Relaxed structures: Ti2HfCN2

In Ti2HfCN2, one Ti atom in 10 was replaced by V, Sn or Pb. All runs used one cell of 30 atoms, in which the atoms and the lattice relaxed.

V substituting for Ti in Ti2HfCN2 (I4/mmm), 1 in 10, spin-polarized, relaxed in PBE (VASP):
{"group": "I4", "cell": {"a": 7.001, "c": 13.017}, "sites": [["C", "2a", 0, 0, 0.5014], ["C", "8c", 0.1003, 0.7003, 0.9997], ["Hf", "2a", 0, 0, 0.9964], ["Hf", "8c", 0.0998, 0.7002, 0.5003], ["N", "2a", 0, 0, 0.1711], ["N", "2a", 0, 0, 0.8282], ["N", "8c", 0.1, 0.7001, 0.3293], ["N", "8c", 0.1007, 0.6994, 0.6711], ["Ti", "2a", 0, 0, 0.6695], ["Ti", "8c", 0.0988, 0.7025, 0.1685], ["Ti", "8c", 0.1165, 0.6936, 0.8309], ["V", "2a", 0, 0, 0.3344]]}

Sn substituting for Ti in Ti2HfCN2 (I4/mmm), 1 in 10, relaxed in PBE (VASP):
{"group": "I4", "cell": {"a": 7.073, "c": 13.088}, "sites": [["C", "2a", 0, 0, 0.5013], ["C", "8c", 0.1007, 0.7007, 0.0003], ["Hf", "2a", 0, 0, 0.005], ["Hf", "8c", 0.101, 0.697, 0.4997], ["N", "2a", 0, 0, 0.1716], ["N", "2a", 0, 0, 0.8307], ["N", "8c", 0.0997, 0.7024, 0.6701], ["N", "8c", 0.1019, 0.6943, 0.3281], ["Sn", "2a", 0, 0, 0.3321], ["Ti", "2a", 0, 0, 0.669], ["Ti", "8c", 0.0948, 0.712, 0.8322], ["Ti", "8c", 0.1188, 0.6882, 0.1672]]}

Pb substituting for Ti in Ti2HfCN2 (I4/mmm), 1 in 10, relaxed in PBE (VASP):
{"group": "I4", "cell": {"a": 7.103, "c": 13.242}, "sites": [["C", "2a", 0, 0, 0.5165], ["C", "8c", 0.1014, 0.6998, 0.9995], ["Hf", "2a", 0, 0, 0.9981], ["Hf", "8c", 0.1006, 0.6974, 0.5024], ["N", "2a", 0, 0, 0.1603], ["N", "2a", 0, 0, 0.8297], ["N", "8c", 0.103, 0.6992, 0.6705], ["N", "8c", 0.1084, 0.6743, 0.3277], ["Pb", "2a", 0, 0, 0.3344], ["Ti", "2a", 0, 0, 0.6726], ["Ti", "8c", 0.097, 0.7062, 0.8311], ["Ti", "8c", 0.1046, 0.6929, 0.1658]]}
